Relaxed structures: Ti4MnAu3

The amount of Zr in Ti4MnAu3 was varied, by putting it in place of one Ti atom (13-fold site) in cells of 32, 16 and 8 atoms. In each cell the atoms and the lattice relaxed.

Ti4MnAu3 (P4/mmm), spin-polarized, relaxed in AM05 (VASP) (doubtful):
{"group": "P4/mmm", "cell": {"a": 2.953, "c": 14.168}, "sites": [["Au", "1d", 0.5, 0.5, 0.5], ["Au", "2h", 0.5, 0.5, 0.2309], ["Mn", "1c", 0.5, 0.5, 0], ["Ti", "2g", 0, 0, 0.0997], ["Ti", "2g", 0, 0, 0.3668]]}

Ti4MnAu3 (P4/mmm), spin-polarized, relaxed in r2SCAN+rVV10 (our DFT code):
{"group": "P4/mmm", "cell": {"a": 2.984, "c": 14.186}, "sites": [["Au", "1d", 0.5, 0.5, 0.5], ["Au", "2h", 0.5, 0.5, 0.229], ["Mn", "1c", 0.5, 0.5, 0], ["Ti", "2g", 0, 0, 0.0996], ["Ti", "2g", 0, 0, 0.3656]]}

Ti4MnAu3 (P4/mmm), spin-polarized, relaxed in MS0 (VASP):
{"group": "P4/mmm", "cell": {"a": 3.012, "c": 13.917}, "sites": [["Au", "1d", 0.5, 0.5, 0.5], ["Au", "2h", 0.5, 0.5, 0.2276], ["Mn", "1c", 0.5, 0.5, 0], ["Ti", "2g", 0, 0, 0.1019], ["Ti", "2g", 0, 0, 0.3656]]}

Ti4MnAu3 (P4/mmm), spin-polarized, relaxed in HSE06 (our DFT code):
{"group": "P4/mmm", "cell": {"a": 2.996, "c": 14.243}, "sites": [["Au", "1d", 0.5, 0.5, 0.5], ["Au", "2h", 0.5, 0.5, 0.2254], ["Mn", "1c", 0.5, 0.5, 0], ["Ti", "2g", 0, 0, 0.0986], ["Ti", "2g", 0, 0, 0.3648]]}

Zr substituting for Ti (13-fold site) in Ti4MnAu3 (P4/mmm), 6.25% Zr, spin-polarized, relaxed in r2SCAN (our DFT code):
{"group": "I4mm", "cell": {"a": 5.989, "c": 28.886}, "sites": [["Au", "8c", 0.2434, 0.2434, 0.6172], ["Au", "8c", 0.2491, 0.2491, 0.2506], ["Au", "8c", 0.2498, 0.2498, 0.8849], ["Mn", "8c", 0.2473, 0.2473, 0.4975], ["Ti", "2a", 0, 0, 0.1835], ["Ti", "2a", 0, 0, 0.3173], ["Ti", "2a", 0, 0, 0.4491], ["Ti", "2a", 0, 0, 0.5477], ["Ti", "2a", 0, 0, 0.6857], ["Ti", "2a", 0, 0, 0.8171], ["Ti", "2a", 0, 0, 0.9491], ["Ti", "4b", 0, 0.5, 0.0478], ["Ti", "4b", 0, 0.5, 0.1841], ["Ti", "4b", 0, 0.5, 0.3173], ["Ti", "4b", 0, 0.5, 0.4493], ["Zr", "2a", 0, 0, 0.0523]]}

Zr substituting for Ti (13-fold site) in Ti4MnAu3 (P4/mmm), 6.25% Zr, spin-polarized, relaxed in PBEsol (our DFT code):
{"group": "I4mm", "cell": {"a": 5.918, "c": 28.74}, "sites": [["Au", "8c", 0.2438, 0.2438, 0.6182], ["Au", "8c", 0.249, 0.249, 0.2507], ["Au", "8c", 0.2497, 0.2497, 0.8839], ["Mn", "8c", 0.2472, 0.2472, 0.4974], ["Ti", "2a", 0, 0, 0.184], ["Ti", "2a", 0, 0, 0.3171], ["Ti", "2a", 0, 0, 0.4491], ["Ti", "2a", 0, 0, 0.5478], ["Ti", "2a", 0, 0, 0.6862], ["Ti", "2a", 0, 0, 0.8166], ["Ti", "2a", 0, 0, 0.9491], ["Ti", "4b", 0, 0.5, 0.0478], ["Ti", "4b", 0, 0.5, 0.1846], ["Ti", "4b", 0, 0.5, 0.3169], ["Ti", "4b", 0, 0.5, 0.4493], ["Zr", "2a", 0, 0, 0.0523]]}

Zr substituting for Ti (13-fold site) in Ti4MnAu3 (P4/mmm), 6.25% Zr, spin-polarized, relaxed in r2SCAN+rVV10 (our DFT code):
{"group": "I4mm", "cell": {"a": 5.967, "c": 28.765}, "sites": [["Au", "8c", 0.2434, 0.2434, 0.6172], ["Au", "8c", 0.2491, 0.2491, 0.2506], ["Au", "8c", 0.2498, 0.2498, 0.8849], ["Mn", "8c", 0.2473, 0.2473, 0.4976], ["Ti", "2a", 0, 0, 0.1834], ["Ti", "2a", 0, 0, 0.3173], ["Ti", "2a", 0, 0, 0.449], ["Ti", "2a", 0, 0, 0.5479], ["Ti", "2a", 0, 0, 0.6857], ["Ti", "2a", 0, 0, 0.8171], ["Ti", "2a", 0, 0, 0.949], ["Ti", "4b", 0, 0.5, 0.048], ["Ti", "4b", 0, 0.5, 0.1841], ["Ti", "4b", 0, 0.5, 0.3173], ["Ti", "4b", 0, 0.5, 0.4492], ["Zr", "2a", 0, 0, 0.0523]]}

Zr substituting for Ti (13-fold site) in Ti4MnAu3 (P4/mmm), 12.5% Zr, spin-polarized, relaxed in r2SCAN (our DFT code):
16
Lattice="-3.0105 3.0105 0 -3.0105 -3.0105 0 0 -3.0105 14.4517" pbc="T T T"
Ti -3.01 0 1.331
Zr -3.01 -3.01 1.481
Au -4.516 -1.505 3.473
Au -1.505 -1.505 3.473
Ti -3.01 -3.01 5.386
Ti -3.01 0 5.355
Au -4.516 -1.505 7.261
Au -1.505 -1.505 7.261
Ti -3.01 -3.01 9.175
Ti -3.01 0 9.174
Au -4.516 -1.505 11.106
Au -1.505 -1.505 11.106
Ti -3.01 -3.01 12.938
Ti -3.01 0 12.93
Mn -4.516 -1.505 14.307
Mn -1.505 -1.505 14.307

Zr substituting for Ti (13-fold site) in Ti4MnAu3 (P4/mmm), 12.5% Zr, spin-polarized, relaxed in PBEsol (our DFT code):
16
Lattice="-2.9753 2.9753 0 -2.9753 -2.9753 0 0 -2.9753 14.3777" pbc="T T T"
Ti -2.975 0 1.336
Zr -2.975 -2.975 1.477
Au -4.463 -1.488 3.476
Au -1.488 -1.488 3.476
Ti -2.975 0 5.335
Ti -2.975 -2.975 5.368
Au -4.463 -1.488 7.225
Au -1.488 -1.488 7.225
Ti -2.975 -2.975 9.118
Ti -2.975 0 9.116
Au -4.463 -1.488 11.022
Au -1.488 -1.488 11.022
Ti -2.975 -2.975 12.873
Ti -2.975 0 12.867
Mn -4.463 -1.488 14.232
Mn -1.488 -1.488 14.232

Zr substituting for Ti (13-fold site) in Ti4MnAu3 (P4/mmm), 12.5% Zr, spin-polarized, relaxed in r2SCAN+rVV10 (our DFT code):
16
Lattice="-3 3 0 -3 -3 0 0 -3 14.392" pbc="T T T"
Ti -3 0 1.334
Zr -3 -3 1.477
Au -4.5 -1.5 3.46
Au -1.5 -1.5 3.46
Ti -3 0 5.335
Ti -3 -3 5.363
Au -4.5 -1.5 7.231
Au -1.5 -1.5 7.231
Ti -3 -3 9.135
Ti -3 0 9.134
Au -4.5 -1.5 11.057
Au -1.5 -1.5 11.057
Ti -3 -3 12.883
Ti -3 0 12.874
Mn -4.5 -1.5 14.249
Mn -1.5 -1.5 14.249

Zr substituting for Ti (13-fold site) in Ti4MnAu3 (P4/mmm), 25% Zr, spin-polarized, relaxed in r2SCAN (our DFT code):
8
Lattice="3.0401 0 0 0 3.0401 0 0 0 14.4791" pbc="T T T"
Zr 0 0 1.422
Au 1.52 1.52 3.599
Ti 0 0 5.44
Au 1.52 1.52 7.297
Ti 0 0 9.19
Au 1.52 1.52 11.092
Ti 0 0 12.891
Mn 1.52 1.52 14.225

Zr substituting for Ti (13-fold site) in Ti4MnAu3 (P4/mmm), 25% Zr, spin-polarized, relaxed in PBEsol (our DFT code):
8
Lattice="3.0029 0 0 0 3.0029 0 0 0 14.4086" pbc="T T T"
Zr 0 0 1.424
Au 1.501 1.501 3.591
Ti 0 0 5.42
Au 1.501 1.501 7.264
Ti 0 0 9.141
Au 1.501 1.501 11.015
Ti 0 0 12.834
Mn 1.501 1.501 14.149

Zr substituting for Ti (13-fold site) in Ti4MnAu3 (P4/mmm), 25% Zr, spin-polarized, relaxed in AM05 (VASP) (doubtful):
8
Lattice="2.9966 0 0 0 2.9966 0 0 0 14.3891" pbc="T T T"
Zr 0 0 1.423
Au 1.498 1.498 3.584
Ti 0 0 5.421
Au 1.498 1.498 7.252
Ti 0 0 9.124
Au 1.498 1.498 11.002
Ti 0 0 12.814
Mn 1.498 1.498 14.131

Zr substituting for Ti (13-fold site) in Ti4MnAu3 (P4/mmm), 25% Zr, spin-polarized, relaxed in r2SCAN+rVV10 (our DFT code):
8
Lattice="3.0272 0 0 0 3.0272 0 0 0 14.4348" pbc="T T T"
Zr 0 0 1.423
Au 1.514 1.514 3.588
Ti 0 0 5.425
Au 1.514 1.514 7.274
Ti 0 0 9.161
Au 1.514 1.514 11.055
Ti 0 0 12.85
Mn 1.514 1.514 14.18

Zr substituting for Ti (13-fold site) in Ti4MnAu3 (P4/mmm), 25% Zr, spin-polarized, relaxed in MS0 (VASP):
8
Lattice="3.0333 0 0 0 3.0333 0 0 0 14.3555" pbc="T T T"
Zr 0 0 1.421
Au 1.517 1.517 3.561
Ti 0 0 5.392
Au 1.517 1.517 7.242
Ti 0 0 9.124
Au 1.517 1.517 11.01
Ti 0 0 12.755
Mn 1.517 1.517 14.095

Zr substituting for Ti (13-fold site) in Ti4MnAu3 (P4/mmm), 25% Zr, spin-polarized, relaxed in HSE06 (our DFT code):
8
Lattice="3.0485 0 0 0 3.0485 0 0 0 14.4383" pbc="T T T"
Zr 0 0 1.406
Au 1.524 1.524 3.562
Ti 0 0 5.415
Au 1.524 1.524 7.269
Ti 0 0 9.16
Au 1.524 1.524 11.087
Ti 0 0 12.877
Mn 1.524 1.524 14.196
